Ta3Pd2PtIn3 (P-62m)

This crystal was built from TiPdIn (P-62m) by replacing 33.3% of the Pd by Pt in an ordered pattern, then replacing Ti by Ta.

The geometry is from r2SCAN (our DFT code, 500 eV cutoff) under symmetry constraints. Values from the hybrid HSE06 (our DFT code), PBEsol (our DFT code) and the machine-learned potential MACE-MPA-0 follow a separate relaxation.

Computing times, on virtual CPUs of a shared AMD EPYC server
Method | k-points | One run
r2SCAN (our DFT code) | 5×5×11 | 61 s on 1 CPU
r2SCAN (VASP) | 5×5×11 | not given
PBEsol (our DFT code) | 5×5×11 | 33 s on 1 CPU
r2SCAN+rVV10 (our DFT code) | 5×5×11 | 39 s on 1 CPU
TASK (VASP) | 5×5×11 | not given
HSE06 (our DFT code) | 5×5×10 | 73 s on 8 CPUs
HISS (our DFT code) | 5×5×10 | 97 s on 8 CPUs
MACE-MPA-0 | n/a | under 1 s on 1 CPU
One run is the wall time to compute the 9-atom cell from scratch, at fixed geometry with those k-points, plus any analysis of its bands, orbitals and charges, which differs between methods.

HSE06 tends to make a metal's bands too wide and its moments too large, so a GGA is often nearer to measurement. The density of states is a broadened average over interpolated bands, and can be 20% or more from the value at the Fermi level itself.

Property | Method and value
Formation energy (eV/atom) | r2SCAN gives −0.150, HSE06 gives −0.229, PBEsol gives −0.140, MACE-MPA-0 gives −0.112
Volume per atom (Å³) | r2SCAN gives 17.68, HSE06 gives 17.68, PBEsol gives 17.34, MACE-MPA-0 gives 17.70
Bulk modulus (GPa) | PBEsol gives 178, MACE-MPA-0 gives 159
Density of states at E_F (states/eV per atom) | r2SCAN gives 0.62, HSE06 gives 0.32, PBEsol gives 0.68
Shear modulus (GPa) | PBEsol gives 50, MACE-MPA-0 gives 44
Debye temperature from elasticity (K) | PBEsol gives 246, MACE-MPA-0 gives 231
Highest phonon at Γ (cm⁻¹) | PBEsol gives 202, MACE-MPA-0 gives 187

It has no band gap in r2SCAN. It has none in HSE06 or HISS either.

At 0 K, PBEsol finds no imaginary vibration at the zone centre.

data_Ta3Pd2PtIn3
_symmetry_space_group_name_H-M 'P-62m'
_symmetry_Int_Tables_number 189
_cell_length_a 7.742
_cell_length_b 7.742
_cell_length_c 3.065
_cell_angle_alpha 90
_cell_angle_beta 90
_cell_angle_gamma 120
loop_
_atom_site_label
_atom_site_fract_x
_atom_site_fract_y
_atom_site_fract_z
Ta1 0 0.3688 0
Pt1 0 0 0
Pd1 0.3333 0.6667 0.5
In1 0 0.7057 0.5